Orthorhombic Ti3MoCo2 from first principles

Ti3MoCo2 was built from Ti3MoAl2 (Cmmm) by replacing Al by Co.

r2SCAN: meta-GGA DFT (VASP), gave the structure
PBEsol: plane-wave DFT (VASP), relaxed for itself
PET-OMat-S: machine-learned potential, relaxed for itself
optPBE-vdW: plane-wave DFT (VASP), at the r2SCAN geometry

Computing times, on virtual CPUs of a shared Intel Xeon server
Method | k-points | One run
r2SCAN (VASP) | 8×8×5 | not given
r2SCAN (GPAW) | 8×8×5 | 46 min on 8 CPUs
PBEsol (VASP) | 8×8×5 | not given
optPBE-vdW (VASP) | 8×8×5 | not given
PET-OMat-S | n/a | under 1 s on 1 CPU
One run is the wall time to compute the 12-atom cell from scratch, at fixed geometry with those k-points, plus any analysis of its bands, orbitals and charges, which differs between methods.

r2SCAN tends to overstate a metal's moments. optPBE-vdW is a nonlocal van der Waals functional whose exchange was fitted to molecular dimers. The density of states is a broadened average over interpolated bands, and can be 20% or more from the value at the Fermi level itself. The spins were started parallel, and another order may lie lower.

Formation energy (eV/atom): r2SCAN gives −0.299, PBEsol gives −0.333, PET-OMat-S gives −0.308
Spin moment per atom (μB): r2SCAN gives 0.13, PBEsol gives 0.05, optPBE-vdW gives 0.07
Volume per atom (Å³): r2SCAN gives 14.08, PBEsol gives 13.48, PET-OMat-S gives 14.04
Bulk modulus (GPa): PET-OMat-S gives 166
Density of states within 0.4 eV of E_F (states/eV per atom): r2SCAN gives 0.67, PBEsol gives 0.82, optPBE-vdW gives 0.83

It has no band gap in r2SCAN, and the states at the Fermi level are mainly Ti d, Co d and Mo d. The force field EAM disagrees on the volume per atom, giving 15.21 Å³.

At 0 K, PET-OMat-S finds no imaginary vibration at the zone centre.

{"space_group": "Cmmm (No. 65)", "abc_angstrom": [4.31, 12.931, 6.063], "angles": [90, 90, 90], "sites": [["Co", "2b", 0, 0.5, 0], ["Co", "2c", 0, 0.5, 0.5], ["Co", "4j", 0, 0.1658, 0.5], ["Ti", "4k", 0, 0, 0.2528], ["Ti", "8n", 0, 0.3345, 0.2532], ["Mo", "4i", 0, 0.1632, 0]]}